Relaxed structures: SnGeAs4Te8

In SnGeAs4Te8, every As atom was replaced by P or Bi. Each began in the structure of SnGeAs4Te8, and the atoms and the lattice relaxed within its symmetry.

SnGeP4Te8 (C2/m), relaxed in rev-vdW-DF2 (VASP):
{"group": "C2/m", "cell": {"a": 26.208, "b": 4.062, "c": 7.061, "beta": 95.32}, "sites": [["Ge", "2d", 0, 0.5, 0.5], ["P", "4i", 0.1398, 0, 0.7117], ["P", "4i", 0.1409, 0.5, 0.2185], ["Sn", "2a", 0, 0, 0], ["Te", "4i", 0.0724, 0, 0.3676], ["Te", "4i", 0.0743, 0.5, 0.8493], ["Te", "4i", 0.1968, 0, 0.0692], ["Te", "4i", 0.1971, 0.5, 0.5646]]}

SnGeBi4Te8 (C2/m), relaxed in r2SCAN+rVV10 (VASP):
{"group": "C2/m", "cell": {"a": 28.242, "b": 4.378, "c": 7.603, "beta": 95.31}, "sites": [["Bi", "4i", 0.1352, 0.5, 0.2142], ["Bi", "4i", 0.1364, 0, 0.7112], ["Ge", "2d", 0, 0.5, 0.5], ["Sn", "2a", 0, 0, 0], ["Te", "4i", 0.061, 0, 0.364], ["Te", "4i", 0.0631, 0.5, 0.8443], ["Te", "4i", 0.1964, 0, 0.0695], ["Te", "4i", 0.1974, 0.5, 0.5634]]}

SnGeP4Te8 (C2/m), held on the lattice of SnGeAs4Te8, relaxed in r2SCAN+rVV10 (VASP):
{"group": "C2/m", "cell": {"a": 27.029, "b": 4.131, "c": 7.18, "beta": 95.3}, "sites": [["Ge", "2d", 0, 0.5, 0.5], ["P", "4i", 0.1301, 0, 0.6884], ["P", "4i", 0.1399, 0.5, 0.2163], ["Sn", "2a", 0, 0, 0], ["Te", "4i", 0.0689, 0, 0.366], ["Te", "4i", 0.0696, 0.5, 0.8427], ["Te", "4i", 0.1873, 0.5, 0.5534], ["Te", "4i", 0.1904, 0, 0.0741]]}

SnGeP4Te8 (C2/m), held on the lattice of SnGeAs4Te8, relaxed in rev-vdW-DF2 (VASP):
{"group": "C2/m", "cell": {"a": 26.571, "b": 4.166, "c": 7.239, "beta": 95.39}, "sites": [["Ge", "2d", 0, 0.5, 0.5], ["P", "4i", 0.1357, 0, 0.7027], ["P", "4i", 0.141, 0.5, 0.2197], ["Sn", "2a", 0, 0, 0], ["Te", "4i", 0.0713, 0, 0.3679], ["Te", "4i", 0.0725, 0.5, 0.8457], ["Te", "4i", 0.1928, 0.5, 0.5593], ["Te", "4i", 0.1938, 0, 0.0708]]}
